Relaxed structures: In5Ga2P5As2

Hydrostatic pressure was applied to In5Ga2P5As2. The atoms and the lattice relaxed at each pressure.

In5Ga2P5As2 (R3m), at 1 GPa, relaxed in HSE06:
{"group": "R3m", "cell": {"a": 4.108, "c": 70.637}, "sites": [["As", "3a", 0, 0, 0.1814], ["As", "3a", 0, 0, 0.7484], ["Ga", "3a", 0, 0, 0.859], ["Ga", "3a", 0, 0, 0.999], ["In", "3a", 0, 0, 0.1441], ["In", "3a", 0, 0, 0.2864], ["In", "3a", 0, 0, 0.4291], ["In", "3a", 0, 0, 0.5714], ["In", "3a", 0, 0, 0.7114], ["P", "3a", 0, 0, 0.0324], ["P", "3a", 0, 0, 0.3225], ["P", "3a", 0, 0, 0.465], ["P", "3a", 0, 0, 0.6073], ["P", "3a", 0, 0, 0.8924]]}

In5Ga2P5As2 (R3m), at 1 GPa, relaxed in PBEsol:
{"group": "R3m", "cell": {"a": 4.091, "c": 70.32}, "sites": [["As", "3a", 0, 0, 0.1814], ["As", "3a", 0, 0, 0.7483], ["Ga", "3a", 0, 0, 0.859], ["Ga", "3a", 0, 0, 0.9989], ["In", "3a", 0, 0, 0.1442], ["In", "3a", 0, 0, 0.2865], ["In", "3a", 0, 0, 0.4292], ["In", "3a", 0, 0, 0.5714], ["In", "3a", 0, 0, 0.7113], ["P", "3a", 0, 0, 0.0323], ["P", "3a", 0, 0, 0.3226], ["P", "3a", 0, 0, 0.465], ["P", "3a", 0, 0, 0.6074], ["P", "3a", 0, 0, 0.8924]]}

In5Ga2P5As2 (R3m), at 1 GPa, relaxed in r2SCAN:
{"group": "R3m", "cell": {"a": 4.107, "c": 70.628}, "sites": [["As", "3a", 0, 0, 0.1814], ["As", "3a", 0, 0, 0.7484], ["Ga", "3a", 0, 0, 0.859], ["Ga", "3a", 0, 0, 0.999], ["In", "3a", 0, 0, 0.1442], ["In", "3a", 0, 0, 0.2865], ["In", "3a", 0, 0, 0.4291], ["In", "3a", 0, 0, 0.5714], ["In", "3a", 0, 0, 0.7114], ["P", "3a", 0, 0, 0.0323], ["P", "3a", 0, 0, 0.3226], ["P", "3a", 0, 0, 0.465], ["P", "3a", 0, 0, 0.6073], ["P", "3a", 0, 0, 0.8923]]}

In5Ga2P5As2 (R3m), at 1 GPa, relaxed in r2SCAN+D3(BJ)-ATM:
{"group": "R3m", "cell": {"a": 4.092, "c": 70.392}, "sites": [["As", "3a", 0, 0, 0.1815], ["As", "3a", 0, 0, 0.7483], ["Ga", "3a", 0, 0, 0.859], ["Ga", "3a", 0, 0, 0.999], ["In", "3a", 0, 0, 0.1442], ["In", "3a", 0, 0, 0.2865], ["In", "3a", 0, 0, 0.4292], ["In", "3a", 0, 0, 0.5714], ["In", "3a", 0, 0, 0.7114], ["P", "3a", 0, 0, 0.0323], ["P", "3a", 0, 0, 0.3226], ["P", "3a", 0, 0, 0.465], ["P", "3a", 0, 0, 0.6073], ["P", "3a", 0, 0, 0.8923]]}

In5Ga2P5As2 (R3m), at 2 GPa, relaxed in HSE06:
{"group": "R3m", "cell": {"a": 4.089, "c": 70.344}, "sites": [["As", "3a", 0, 0, 0.2516], ["As", "3a", 0, 0, 0.8186], ["Ga", "3a", 0, 0, 0.001], ["Ga", "3a", 0, 0, 0.141], ["In", "3a", 0, 0, 0.2886], ["In", "3a", 0, 0, 0.4286], ["In", "3a", 0, 0, 0.5708], ["In", "3a", 0, 0, 0.7135], ["In", "3a", 0, 0, 0.8558], ["P", "3a", 0, 0, 0.1076], ["P", "3a", 0, 0, 0.3927], ["P", "3a", 0, 0, 0.535], ["P", "3a", 0, 0, 0.6774], ["P", "3a", 0, 0, 0.9676]]}

In5Ga2P5As2 (R3m), at 2 GPa, relaxed in PBEsol:
{"group": "R3m", "cell": {"a": 4.072, "c": 70.02}, "sites": [["As", "3a", 0, 0, 0.2517], ["As", "3a", 0, 0, 0.8185], ["Ga", "3a", 0, 0, 0.0011], ["Ga", "3a", 0, 0, 0.141], ["In", "3a", 0, 0, 0.2887], ["In", "3a", 0, 0, 0.4286], ["In", "3a", 0, 0, 0.5708], ["In", "3a", 0, 0, 0.7135], ["In", "3a", 0, 0, 0.8558], ["P", "3a", 0, 0, 0.1076], ["P", "3a", 0, 0, 0.3927], ["P", "3a", 0, 0, 0.5349], ["P", "3a", 0, 0, 0.6774], ["P", "3a", 0, 0, 0.9677]]}

In5Ga2P5As2 (R3m), at 2 GPa, relaxed in r2SCAN:
{"group": "R3m", "cell": {"a": 4.088, "c": 70.336}, "sites": [["As", "3a", 0, 0, 0.1815], ["As", "3a", 0, 0, 0.7483], ["Ga", "3a", 0, 0, 0.859], ["Ga", "3a", 0, 0, 0.999], ["In", "3a", 0, 0, 0.1442], ["In", "3a", 0, 0, 0.2865], ["In", "3a", 0, 0, 0.4292], ["In", "3a", 0, 0, 0.5714], ["In", "3a", 0, 0, 0.7114], ["P", "3a", 0, 0, 0.0323], ["P", "3a", 0, 0, 0.3226], ["P", "3a", 0, 0, 0.465], ["P", "3a", 0, 0, 0.6073], ["P", "3a", 0, 0, 0.8923]]}

In5Ga2P5As2 (R3m), at 2 GPa, relaxed in r2SCAN+D3(BJ)-ATM:
{"group": "R3m", "cell": {"a": 4.074, "c": 70.11}, "sites": [["As", "3a", 0, 0, 0.1815], ["As", "3a", 0, 0, 0.7483], ["Ga", "3a", 0, 0, 0.859], ["Ga", "3a", 0, 0, 0.999], ["In", "3a", 0, 0, 0.1443], ["In", "3a", 0, 0, 0.2865], ["In", "3a", 0, 0, 0.4292], ["In", "3a", 0, 0, 0.5714], ["In", "3a", 0, 0, 0.7114], ["P", "3a", 0, 0, 0.0323], ["P", "3a", 0, 0, 0.3226], ["P", "3a", 0, 0, 0.465], ["P", "3a", 0, 0, 0.6073], ["P", "3a", 0, 0, 0.8923]]}

In5Ga2P5As2 (R3m), at 3 GPa, relaxed in HSE06:
{"group": "R3m", "cell": {"a": 4.072, "c": 70.069}, "sites": [["As", "3a", 0, 0, 0.1814], ["As", "3a", 0, 0, 0.7484], ["Ga", "3a", 0, 0, 0.859], ["Ga", "3a", 0, 0, 0.999], ["In", "3a", 0, 0, 0.1442], ["In", "3a", 0, 0, 0.2865], ["In", "3a", 0, 0, 0.4292], ["In", "3a", 0, 0, 0.5714], ["In", "3a", 0, 0, 0.7114], ["P", "3a", 0, 0, 0.0324], ["P", "3a", 0, 0, 0.3226], ["P", "3a", 0, 0, 0.465], ["P", "3a", 0, 0, 0.6073], ["P", "3a", 0, 0, 0.8924]]}

In5Ga2P5As2 (R3m), at 3 GPa, relaxed in PBEsol:
{"group": "R3m", "cell": {"a": 4.054, "c": 69.74}, "sites": [["As", "3a", 0, 0, 0.1815], ["As", "3a", 0, 0, 0.7483], ["Ga", "3a", 0, 0, 0.859], ["Ga", "3a", 0, 0, 0.9988], ["In", "3a", 0, 0, 0.1443], ["In", "3a", 0, 0, 0.2865], ["In", "3a", 0, 0, 0.4292], ["In", "3a", 0, 0, 0.5714], ["In", "3a", 0, 0, 0.7113], ["P", "3a", 0, 0, 0.0322], ["P", "3a", 0, 0, 0.3226], ["P", "3a", 0, 0, 0.4651], ["P", "3a", 0, 0, 0.6073], ["P", "3a", 0, 0, 0.8923]]}

In5Ga2P5As2 (R3m), at 3 GPa, relaxed in r2SCAN+D3(BJ)-ATM:
{"group": "R3m", "cell": {"a": 4.057, "c": 69.844}, "sites": [["As", "3a", 0, 0, 0.2517], ["As", "3a", 0, 0, 0.8185], ["Ga", "3a", 0, 0, 0.0011], ["Ga", "3a", 0, 0, 0.141], ["In", "3a", 0, 0, 0.2887], ["In", "3a", 0, 0, 0.4286], ["In", "3a", 0, 0, 0.5708], ["In", "3a", 0, 0, 0.7135], ["In", "3a", 0, 0, 0.8557], ["P", "3a", 0, 0, 0.1077], ["P", "3a", 0, 0, 0.3927], ["P", "3a", 0, 0, 0.5349], ["P", "3a", 0, 0, 0.6773], ["P", "3a", 0, 0, 0.9678]]}
